Relaxed structures: BaFe2Se4

Films of BaFe2Se4 with (100) faces were cut to different thicknesses. Each has the bulk's composition, and bare surfaces. The in-plane lattice was held at the bulk's, and all atoms relaxed.

BaFe2Se4 (I4/m), not the ground state, relaxed in PBEsol (GPAW) (doubtful):
{"group": "I4/m", "cell": {"a": 7.716, "c": 5.19}, "sites": [["Ba", "2a", 0, 0, 0], ["Fe", "4d", 0, 0.5, 0.25], ["Se", "8h", 0.1172, 0.706, 0.5]]}

The (100) surface of BaFe2Se4 (I4/m), 3.8 Å film, spin-polarized, relaxed in r2SCAN (VASP):
7
Lattice="7.8897 0 0 0 5.2419 0 0 0 16.1627" pbc="T T F"
Se 0.999 2.621 6.466
Se 6.045 0 7.338
Fe 0 1.306 8.081
Ba 3.945 2.621 8.081
Fe 0 3.936 8.081
Se 1.845 0 8.825
Se 6.891 2.621 9.696

The (100) surface of BaFe2Se4 (I4/m), 3.8 Å film, spin-polarized, relaxed in PBEsol (GPAW):
7
Lattice="7.715 0 0 0 5.1888 0 0 0 16.1627" pbc="T T F"
Se 0.937 2.594 6.481
Se 5.886 0 7.38
Fe 0 1.283 8.081
Ba 3.857 2.594 8.081
Fe 0 3.906 8.081
Se 1.829 0 8.782
Se 6.778 2.594 9.682

The (100) surface of BaFe2Se4 (I4/m), 7.7 Å film, spin-polarized, relaxed in r2SCAN (VASP):
14
Lattice="7.8897 0 0 0 5.2419 0 0 0 20.0122" pbc="T T F"
Se 1.137 2.621 6.278
Se 6.007 0 7.009
Fe 7.832 1.302 7.748
Fe 7.832 3.94 7.748
Ba 3.909 2.621 8.327
Se 1.64 0 8.731
Se 6.982 2.621 9.498
Se 4.853 0 10.514
Se 2.304 2.621 11.281
Ba 0.036 0 11.685
Fe 4.003 1.319 12.264
Fe 4.003 3.923 12.264
Se 5.827 2.621 13.003
Se 2.808 0 13.734

The (100) surface of BaFe2Se4 (I4/m), 7.7 Å film, spin-polarized, relaxed in PBEsol (GPAW):
14
Lattice="7.715 0 0 0 5.1888 0 0 0 20.0122" pbc="T T F"
Se 0.918 2.594 6.389
Se 6.08 0 7.094
Fe 7.708 1.297 7.945
Fe 7.708 3.892 7.945
Ba 3.8 2.594 8.397
Se 1.639 0 8.808
Se 6.841 2.594 9.602
Se 4.731 0 10.41
Se 2.218 2.594 11.204
Ba 0.057 0 11.615
Fe 3.865 1.297 12.067
Fe 3.865 3.892 12.067
Se 5.492 2.594 12.918
Se 2.939 0 13.623

The (100) surface of BaFe2Se4 (I4/m), 11.5 Å film, spin-polarized, relaxed in r2SCAN (VASP):
21
Lattice="7.8897 0 0 0 5.2419 0 0 0 23.8617" pbc="T T F"
Se 1.119 2.621 6.074
Se 5.971 0 6.703
Fe 7.758 1.296 7.491
Fe 7.758 3.946 7.491
Ba 3.806 2.621 8.122
Se 1.429 0 8.649
Se 6.888 2.621 9.177
Se 4.934 0 10.223
Se 2.174 2.621 11.014
Ba 0 0 11.931
Fe 3.945 1.313 11.931
Fe 3.945 3.929 11.931
Se 5.716 2.621 12.848
Se 2.956 0 13.639
Se 1.002 2.621 14.685
Se 6.461 0 15.213
Ba 4.084 2.621 15.739
Fe 0.132 1.296 16.37
Fe 0.132 3.946 16.37
Se 1.919 0 17.159
Se 6.771 2.621 17.788

The (100) surface of BaFe2Se4 (I4/m), 11.5 Å film, spin-polarized, relaxed in PBEsol (GPAW):
21
Lattice="7.715 0 0 0 5.1888 0 0 0 23.8617" pbc="T T F"
Se 0.951 2.594 6.391
Se 6.09 0 7.053
Fe 7.709 1.296 7.936
Fe 7.709 3.892 7.936
Ba 3.824 2.594 8.293
Se 1.583 0 8.879
Se 6.833 2.594 9.579
Se 4.763 0 10.324
Se 2.222 2.594 11.081
Ba 0 0 11.931
Fe 3.857 1.297 11.931
Fe 3.857 3.892 11.931
Se 5.493 2.594 12.781
Se 2.952 0 13.538
Se 0.882 2.594 14.283
Se 6.132 0 14.983
Ba 3.891 2.594 15.569
Fe 0.006 1.296 15.925
Fe 0.006 3.892 15.925
Se 1.625 0 16.808
Se 6.764 2.594 17.471
